Relaxed structures: Cd3ZnSe3Te

One point defect at a time was put into Cd3ZnSe3Te: Te vacancy; Se-on-Te antisite. The perfect cell has 32 atoms. Its lattice was held, and the atoms relaxed.

A neutral Te vacancy in Cd3ZnSe3Te (R3m), 32-atom cell, relaxed in HSE06 (VASP):
{"group": "R3m", "cell": {"a": 17.322, "c": 10.677}, "sites": [["Cd", "9b", 0.0624, 0.1249, 0.6651], ["Cd", "9b", 0.1629, 0.0814, 0.3301], ["Cd", "18c", 0.0819, 0.4077, 0.6572], ["Se", "9b", 0.0862, 0.1723, 0.4165], ["Se", "9b", 0.1614, 0.0807, 0.0773], ["Se", "18c", 0.0967, 0.4248, 0.4083], ["Te", "9b", 0.0028, 0.5014, 0.7613], ["Zn", "3a", 0, 0, 0.0533], ["Zn", "9b", 0.1672, 0.3345, 0.3469]]}

A neutral Te vacancy in Cd3ZnSe3Te (R3m), 32-atom cell, relaxed in PBEsol (VASP):
{"group": "R3m", "cell": {"a": 17.153, "c": 10.578}, "sites": [["Cd", "9b", 0.0608, 0.1217, 0.6658], ["Cd", "9b", 0.1627, 0.0813, 0.33], ["Cd", "18c", 0.0816, 0.4071, 0.6567], ["Se", "9b", 0.0864, 0.1728, 0.4177], ["Se", "9b", 0.1617, 0.0809, 0.077], ["Se", "18c", 0.0978, 0.426, 0.4073], ["Te", "9b", 0.0031, 0.5015, 0.7621], ["Zn", "3a", 0, 0, 0.0534], ["Zn", "9b", 0.1673, 0.3345, 0.3473]]}

A neutral Te vacancy in Cd3ZnSe3Te (R3m), 32-atom cell, relaxed in r2SCAN (VASP):
{"group": "R3m", "cell": {"a": 17.287, "c": 10.659}, "sites": [["Cd", "9b", 0.0612, 0.1223, 0.6658], ["Cd", "9b", 0.1624, 0.0812, 0.33], ["Cd", "18c", 0.0817, 0.4071, 0.657], ["Se", "9b", 0.0866, 0.1732, 0.4174], ["Se", "9b", 0.1608, 0.0804, 0.0766], ["Se", "18c", 0.0976, 0.4254, 0.4078], ["Te", "9b", 0.0029, 0.5015, 0.7619], ["Zn", "3a", 0, 0, 0.053], ["Zn", "9b", 0.1674, 0.3348, 0.3469]]}

A neutral Se-on-Te antisite in Cd3ZnSe3Te (R3m), 32-atom cell, relaxed in HSE06 (VASP):
{"group": "R3m", "cell": {"a": 17.322, "c": 10.677}, "sites": [["Cd", "9b", 0.082, 0.1641, 0.6674], ["Cd", "9b", 0.1608, 0.0804, 0.3273], ["Cd", "18c", 0.0856, 0.4129, 0.6632], ["Se", "3a", 0, 0, 0.7624], ["Se", "9b", 0.0865, 0.173, 0.4163], ["Se", "9b", 0.1579, 0.079, 0.077], ["Se", "18c", 0.0889, 0.4148, 0.4135], ["Te", "9b", 0.1668, 0.3335, 0.095], ["Zn", "3a", 0, 0, 0.9969], ["Zn", "9b", 0.0006, 0.5003, 0.0106]]}

A neutral Se-on-Te antisite in Cd3ZnSe3Te (R3m), 32-atom cell, relaxed in PBEsol (VASP):
{"group": "R3m", "cell": {"a": 17.153, "c": 10.578}, "sites": [["Cd", "9b", 0.082, 0.164, 0.6674], ["Cd", "9b", 0.1607, 0.0804, 0.3271], ["Cd", "18c", 0.0856, 0.4128, 0.6632], ["Se", "3a", 0, 0, 0.7632], ["Se", "9b", 0.0867, 0.1734, 0.4162], ["Se", "9b", 0.1575, 0.0788, 0.0768], ["Se", "18c", 0.0891, 0.4146, 0.4133], ["Te", "9b", 0.1668, 0.3335, 0.0956], ["Zn", "3a", 0, 0, 0.997], ["Zn", "9b", 0.0007, 0.5004, 0.0106]]}

A neutral Se-on-Te antisite in Cd3ZnSe3Te (R3m), 32-atom cell, relaxed in r2SCAN (VASP):
{"group": "R3m", "cell": {"a": 17.287, "c": 10.659}, "sites": [["Cd", "9b", 0.082, 0.1641, 0.6674], ["Cd", "9b", 0.1606, 0.0803, 0.327], ["Cd", "18c", 0.0857, 0.4128, 0.6632], ["Se", "3a", 0, 0, 0.7633], ["Se", "9b", 0.0868, 0.1736, 0.4162], ["Se", "9b", 0.1572, 0.0786, 0.0765], ["Se", "18c", 0.0893, 0.4145, 0.4133], ["Te", "9b", 0.1668, 0.3335, 0.0957], ["Zn", "3a", 0, 0, 0.9965], ["Zn", "9b", 0.0006, 0.5003, 0.0109]]}
